Relaxed structures: AlHf2NbO8

Biaxial strain was applied to AlHf2NbO8 in the (001) plane. Positive strain is tensile. The atoms and the rest of the lattice relaxed, so that the only stress is the imposed one.

AlHf2NbO8 (I-4m2), unstable to distortion according to a learned potential, relaxed in PBEsol (GPAW):
{"group": "I-4m2", "cell": {"a": 6.741, "c": 6.356}, "sites": [["Al", "2b", 0, 0, 0.5], ["Hf", "2a", 0, 0, 0], ["Hf", "2c", 0, 0.5, 0.25], ["Nb", "2d", 0, 0.5, 0.75], ["O", "8i", 0, 0.1906, 0.3069], ["O", "8i", 0, 0.3054, 0.9457]]}

AlHf2NbO8 (I-4m2), unstable to distortion according to a learned potential, relaxed in r2SCAN (VASP):
{"group": "I-4m2", "cell": {"a": 6.705, "c": 6.397}, "sites": [["Al", "2b", 0, 0, 0.5], ["Hf", "2a", 0, 0, 0], ["Hf", "2c", 0, 0.5, 0.25], ["Nb", "2d", 0, 0.5, 0.75], ["O", "8i", 0, 0.1916, 0.3108], ["O", "8i", 0, 0.3036, 0.9465]]}

AlHf2NbO8 (I-4m2), unstable to distortion according to a learned potential, relaxed in AM05 (VASP):
{"group": "I-4m2", "cell": {"a": 6.713, "c": 6.362}, "sites": [["Al", "2b", 0, 0, 0.5], ["Hf", "2a", 0, 0, 0], ["Hf", "2c", 0, 0.5, 0.25], ["Nb", "2d", 0, 0.5, 0.75], ["O", "8i", 0, 0.1913, 0.3084], ["O", "8i", 0, 0.304, 0.947]]}

AlHf2NbO8 (I-4m2), -0.8% biaxial strain in the (001) plane, relaxed in HSE06 (VASP):
{"group": "I-4m2", "cell": {"a": 6.648, "c": 6.412}, "sites": [["Al", "2b", 0, 0, 0.5], ["Hf", "2a", 0, 0, 0], ["Hf", "2c", 0, 0.5, 0.25], ["Nb", "2d", 0, 0.5, 0.75], ["O", "8i", 0, 0.1912, 0.31], ["O", "8i", 0, 0.3044, 0.9459]]}

AlHf2NbO8 (I-4m2), -0.8% biaxial strain in the (001) plane, relaxed in PBEsol (GPAW):
{"group": "I-4m2", "cell": {"a": 6.687, "c": 6.392}, "sites": [["Al", "2b", 0, 0, 0.5], ["Hf", "2a", 0, 0, 0], ["Hf", "2c", 0, 0.5, 0.25], ["Nb", "2d", 0, 0.5, 0.75], ["O", "8i", 0, 0.1905, 0.3071], ["O", "8i", 0, 0.3056, 0.9461]]}

AlHf2NbO8 (I-4m2), -0.8% biaxial strain in the (001) plane, relaxed in r2SCAN (VASP):
{"group": "I-4m2", "cell": {"a": 6.651, "c": 6.434}, "sites": [["Al", "2b", 0, 0, 0.5], ["Hf", "2a", 0, 0, 0], ["Hf", "2c", 0, 0.5, 0.25], ["Nb", "2d", 0, 0.5, 0.75], ["O", "8i", 0, 0.1916, 0.311], ["O", "8i", 0, 0.3038, 0.9469]]}

AlHf2NbO8 (I-4m2), -0.8% biaxial strain in the (001) plane, relaxed in AM05 (VASP):
{"group": "I-4m2", "cell": {"a": 6.66, "c": 6.399}, "sites": [["Al", "2b", 0, 0, 0.5], ["Hf", "2a", 0, 0, 0], ["Hf", "2c", 0, 0.5, 0.25], ["Nb", "2d", 0, 0.5, 0.75], ["O", "8i", 0, 0.1912, 0.3086], ["O", "8i", 0, 0.3043, 0.9474]]}

AlHf2NbO8 (I-4m2), -1.6% biaxial strain in the (001) plane, relaxed in HSE06 (VASP):
{"group": "I-4m2", "cell": {"a": 6.594, "c": 6.451}, "sites": [["Al", "2b", 0, 0, 0.5], ["Hf", "2a", 0, 0, 0], ["Hf", "2c", 0, 0.5, 0.25], ["Nb", "2d", 0, 0.5, 0.75], ["O", "8i", 0, 0.1912, 0.3102], ["O", "8i", 0, 0.3047, 0.9463]]}

AlHf2NbO8 (I-4m2), -1.6% biaxial strain in the (001) plane, relaxed in PBEsol (GPAW):
{"group": "I-4m2", "cell": {"a": 6.633, "c": 6.43}, "sites": [["Al", "2b", 0, 0, 0.5], ["Hf", "2a", 0, 0, 0], ["Hf", "2c", 0, 0.5, 0.25], ["Nb", "2d", 0, 0.5, 0.75], ["O", "8i", 0, 0.1903, 0.3072], ["O", "8i", 0, 0.306, 0.9466]]}

AlHf2NbO8 (I-4m2), -1.6% biaxial strain in the (001) plane, relaxed in r2SCAN (VASP):
{"group": "I-4m2", "cell": {"a": 6.598, "c": 6.474}, "sites": [["Al", "2b", 0, 0, 0.5], ["Hf", "2a", 0, 0, 0], ["Hf", "2c", 0, 0.5, 0.25], ["Nb", "2d", 0, 0.5, 0.75], ["O", "8i", 0, 0.1914, 0.3112], ["O", "8i", 0, 0.3042, 0.9474]]}

AlHf2NbO8 (I-4m2), -1.6% biaxial strain in the (001) plane, relaxed in AM05 (VASP):
{"group": "I-4m2", "cell": {"a": 6.606, "c": 6.438}, "sites": [["Al", "2b", 0, 0, 0.5], ["Hf", "2a", 0, 0, 0], ["Hf", "2c", 0, 0.5, 0.25], ["Nb", "2d", 0, 0.5, 0.75], ["O", "8i", 0, 0.1911, 0.3088], ["O", "8i", 0, 0.3046, 0.9479]]}

AlHf2NbO8 (I-4m2), -2.4% biaxial strain in the (001) plane, relaxed in HSE06 (VASP):
{"group": "I-4m2", "cell": {"a": 6.541, "c": 6.492}, "sites": [["Al", "2b", 0, 0, 0.5], ["Hf", "2a", 0, 0, 0], ["Hf", "2c", 0, 0.5, 0.25], ["Nb", "2d", 0, 0.5, 0.75], ["O", "8i", 0, 0.191, 0.3105], ["O", "8i", 0, 0.305, 0.9467]]}

AlHf2NbO8 (I-4m2), -2.4% biaxial strain in the (001) plane, relaxed in PBEsol (GPAW):
{"group": "I-4m2", "cell": {"a": 6.579, "c": 6.471}, "sites": [["Al", "2b", 0, 0, 0.5], ["Hf", "2a", 0, 0, 0], ["Hf", "2c", 0, 0.5, 0.25], ["Nb", "2d", 0, 0.5, 0.75], ["O", "8i", 0, 0.19, 0.3074], ["O", "8i", 0, 0.3064, 0.9472]]}

AlHf2NbO8 (I-4m2), -2.4% biaxial strain in the (001) plane, relaxed in r2SCAN (VASP):
{"group": "I-4m2", "cell": {"a": 6.544, "c": 6.516}, "sites": [["Al", "2b", 0, 0, 0.5], ["Hf", "2a", 0, 0, 0], ["Hf", "2c", 0, 0.5, 0.25], ["Nb", "2d", 0, 0.5, 0.75], ["O", "8i", 0, 0.1912, 0.3113], ["O", "8i", 0, 0.3046, 0.9478]]}

AlHf2NbO8 (I-4m2), -2.4% biaxial strain in the (001) plane, relaxed in AM05 (VASP):
{"group": "I-4m2", "cell": {"a": 6.552, "c": 6.479}, "sites": [["Al", "2b", 0, 0, 0.5], ["Hf", "2a", 0, 0, 0], ["Hf", "2c", 0, 0.5, 0.25], ["Nb", "2d", 0, 0.5, 0.75], ["O", "8i", 0, 0.1909, 0.309], ["O", "8i", 0, 0.3051, 0.9484]]}

AlHf2NbO8 (I-4m2), -2.4% biaxial strain in the (001) plane, other dimensions held, relaxed in HSE06 (VASP):
{"group": "I-4m2", "cell": {"a": 6.541, "c": 6.375}, "sites": [["Al", "2b", 0, 0, 0.5], ["Hf", "2a", 0, 0, 0], ["Hf", "2c", 0, 0.5, 0.25], ["Nb", "2d", 0, 0.5, 0.75], ["O", "8i", 0, 0.1907, 0.3097], ["O", "8i", 0, 0.305, 0.9484]]}

AlHf2NbO8 (I-4m2), -2.4% biaxial strain in the (001) plane, other dimensions held, relaxed in PBEsol (GPAW):
{"group": "I-4m2", "cell": {"a": 6.579, "c": 6.356}, "sites": [["Al", "2b", 0, 0, 0.5], ["Hf", "2a", 0, 0, 0], ["Hf", "2c", 0, 0.5, 0.25], ["Nb", "2d", 0, 0.5, 0.75], ["O", "8i", 0, 0.19, 0.307], ["O", "8i", 0, 0.3062, 0.9484]]}

AlHf2NbO8 (I-4m2), -2.4% biaxial strain in the (001) plane, other dimensions held, relaxed in r2SCAN (VASP):
{"group": "I-4m2", "cell": {"a": 6.544, "c": 6.397}, "sites": [["Al", "2b", 0, 0, 0.5], ["Hf", "2a", 0, 0, 0], ["Hf", "2c", 0, 0.5, 0.25], ["Nb", "2d", 0, 0.5, 0.75], ["O", "8i", 0, 0.1909, 0.3106], ["O", "8i", 0, 0.3046, 0.9495]]}

AlHf2NbO8 (I-4m2), -2.4% biaxial strain in the (001) plane, other dimensions held, relaxed in AM05 (VASP):
{"group": "I-4m2", "cell": {"a": 6.552, "c": 6.362}, "sites": [["Al", "2b", 0, 0, 0.5], ["Hf", "2a", 0, 0, 0], ["Hf", "2c", 0, 0.5, 0.25], ["Nb", "2d", 0, 0.5, 0.75], ["O", "8i", 0, 0.1907, 0.3083], ["O", "8i", 0, 0.3049, 0.95]]}
